Relaxed structures: Au

In pure Au, one Au atom in 36 was replaced by Cu or Zn. All runs used one cell of 36 atoms, in which the atoms and the lattice relaxed.

Cu substituting for Au in Au (P63/mmc), 1 in 36, relaxed in r2SCAN (VASP) (doubtful: the k-mesh, or the interpolation on it, may be too coarse):
{"group": "P-6m2", "cell": {"a": 8.63, "c": 9.773}, "sites": [["Au", "1b", 0, 0, 0.5], ["Au", "1c", "1/3", "2/3", 0], ["Au", "1d", "1/3", "2/3", 0.5], ["Au", "1e", "2/3", "1/3", 0], ["Au", "1f", "2/3", "1/3", 0.5], ["Au", "6l", 0.3279, 0.0006, 0], ["Au", "6m", 0.0008, 0.3332, 0.5], ["Au", "6n", 0.1097, 0.2194, 0.2446], ["Au", "6n", 0.1111, 0.5555, 0.2485], ["Au", "6n", 0.4445, 0.2222, 0.2501], ["Cu", "1a", 0, 0, 0]]}

Cu substituting for Au in Au (P63/mmc), 1 in 36, relaxed in PBEsol (Quantum ESPRESSO) (doubtful: the k-mesh, or the interpolation on it, may be too coarse):
{"group": "P-6m2", "cell": {"a": 8.522, "c": 9.655}, "sites": [["Au", "1b", 0, 0, 0.5], ["Au", "1c", "1/3", "2/3", 0], ["Au", "1d", "1/3", "2/3", 0.5], ["Au", "1e", "2/3", "1/3", 0], ["Au", "1f", "2/3", "1/3", 0.5], ["Au", "6l", 0.3285, 0.0005, 0], ["Au", "6m", 0.0006, 0.3332, 0.5], ["Au", "6n", 0.1099, 0.2199, 0.2455], ["Au", "6n", 0.111, 0.5555, 0.2488], ["Au", "6n", 0.4444, 0.2222, 0.2501], ["Cu", "1a", 0, 0, 0]]}

Zn substituting for Au in Au (P63/mmc), 1 in 36, relaxed in r2SCAN (VASP) (doubtful: the k-mesh, or the interpolation on it, may be too coarse):
{"group": "P-6m2", "cell": {"a": 8.668, "c": 9.705}, "sites": [["Au", "1b", 0, 0, 0.5], ["Au", "1c", "1/3", "2/3", 0], ["Au", "1d", "1/3", "2/3", 0.5], ["Au", "1e", "2/3", "1/3", 0], ["Au", "1f", "2/3", "1/3", 0.5], ["Au", "6l", 0.3288, 0.0006, 0], ["Au", "6m", 0.0008, 0.3332, 0.5], ["Au", "6n", 0.1099, 0.2199, 0.2453], ["Au", "6n", 0.1111, 0.5555, 0.2486], ["Au", "6n", 0.4446, 0.2223, 0.2501], ["Zn", "1a", 0, 0, 0]]}

Zn substituting for Au in Au (P63/mmc), 1 in 36, relaxed in PBEsol (Quantum ESPRESSO) (doubtful: the k-mesh, or the interpolation on it, may be too coarse):
{"group": "P-6m2", "cell": {"a": 8.556, "c": 9.599}, "sites": [["Au", "1b", 0, 0, 0.5], ["Au", "1c", "1/3", "2/3", 0], ["Au", "1d", "1/3", "2/3", 0.5], ["Au", "1e", "2/3", "1/3", 0], ["Au", "1f", "2/3", "1/3", 0.5], ["Au", "6l", 0.3292, 0.0004, 0], ["Au", "6m", 0.0004, 0.3332, 0.5], ["Au", "6n", 0.1102, 0.2204, 0.2463], ["Au", "6n", 0.1111, 0.5555, 0.2489], ["Au", "6n", 0.4445, 0.2223, 0.2499], ["Zn", "1a", 0, 0, 0]]}
